Relaxed structures: In2S3

In In2S3, one In atom in 12 was replaced by Ge, Cd or Hg. All runs used one cell of 30 atoms, in which the atoms and the lattice relaxed.

Ge substituting for In in In2S3 (R-3c), 1 in 12, spin-polarized, relaxed in LDA (VASP):
30
Lattice="-6.5048 0 0 -3.2524 -5.6334 0 0 0 17.4604" pbc="T T T"
In -3.252 -1.878 0.389
S -7.467 -5.432 1.477
S -4.572 -3.75 1.477
S -7.476 -2.084 1.477
In 0 0 2.541
In -6.505 -3.756 3.316
S -5.174 -5.625 4.406
S -8.789 -3.974 4.406
S -5.552 -1.668 4.406
In -3.252 -1.878 5.483
Ge 0 0 6.123
S -4.166 -3.634 7.271
S -1.275 -1.791 7.271
S -4.316 -0.209 7.271
In -6.505 -3.756 8.297
In -3.252 -1.878 9.112
S -5.546 -5.423 10.164
S -8.428 -3.752 10.164
S -5.54 -2.091 10.164
In 0 0 11.227
In -6.505 -3.756 12.018
S -4.216 -3.96 13.083
S -0.968 -1.671 13.083
S -4.574 -0.003 13.083
In -3.252 -1.878 14.158
In 0 0 14.928
S -2.286 -3.552 16.01
S -5.186 -1.877 16.01
S -2.285 -0.204 16.01
In -6.505 -3.756 17.082

Cd substituting for In in In2S3 (R-3c), 1 in 12, relaxed in LDA (VASP):
30
Lattice="-6.5154 0 0 -3.2577 -5.6425 0 0 0 17.5347" pbc="T T T"
In -3.258 -1.881 0.4
S -7.497 -5.434 1.442
S -4.576 -3.776 1.442
S -7.473 -2.075 1.442
In 0 0 2.573
In -6.515 -3.762 3.297
S -5.201 -5.632 4.376
S -8.792 -3.964 4.376
S -5.552 -1.688 4.376
In -3.258 -1.881 5.441
Cd 0 0 6.285
S -4.233 -3.526 7.311
S -1.345 -1.903 7.311
S -4.195 -0.213 7.311
In -6.515 -3.762 8.364
In -3.258 -1.881 9.133
S -5.547 -5.437 10.239
S -8.451 -3.762 10.239
S -5.548 -2.086 10.239
In 0 0 11.3
In -6.515 -3.762 12.073
S -7.839 -5.641 13.156
S -4.226 -3.968 13.156
S -7.481 -1.676 13.156
In -3.258 -1.881 14.222
In 0 0 15.005
S -2.292 -3.554 16.071
S -5.189 -1.881 16.071
S -2.292 -0.208 16.071
In -6.515 -3.762 17.141

Hg substituting for In in In2S3 (R-3c), 1 in 12, spin-polarized, relaxed in LDA (VASP):
30
Lattice="-6.5245 0 0 -3.2623 -5.6504 0 0 0 17.5151" pbc="T T T"
In -3.262 -1.883 0.392
S -7.508 -5.445 1.438
S -4.58 -3.78 1.438
S -7.486 -2.076 1.438
In 0 0 2.564
In -6.525 -3.767 3.276
S -5.207 -5.633 4.367
S -8.799 -3.975 4.367
S -5.568 -1.693 4.367
In -3.262 -1.883 5.38
Hg 0 0 6.364
S -4.243 -3.499 7.291
S -1.372 -1.925 7.291
S -4.171 -0.226 7.291
In -6.525 -3.767 8.368
In -3.262 -1.883 9.163
S -5.549 -5.441 10.224
S -8.462 -3.775 10.224
S -5.563 -2.085 10.224
In 0 0 11.301
In -6.525 -3.767 12.067
S -7.848 -5.649 13.142
S -4.233 -3.972 13.142
S -7.493 -1.68 13.142
In -3.262 -1.883 14.208
In 0 0 14.991
S -2.294 -3.56 16.052
S -5.198 -1.883 16.052
S -2.294 -0.207 16.052
In -6.525 -3.767 17.116
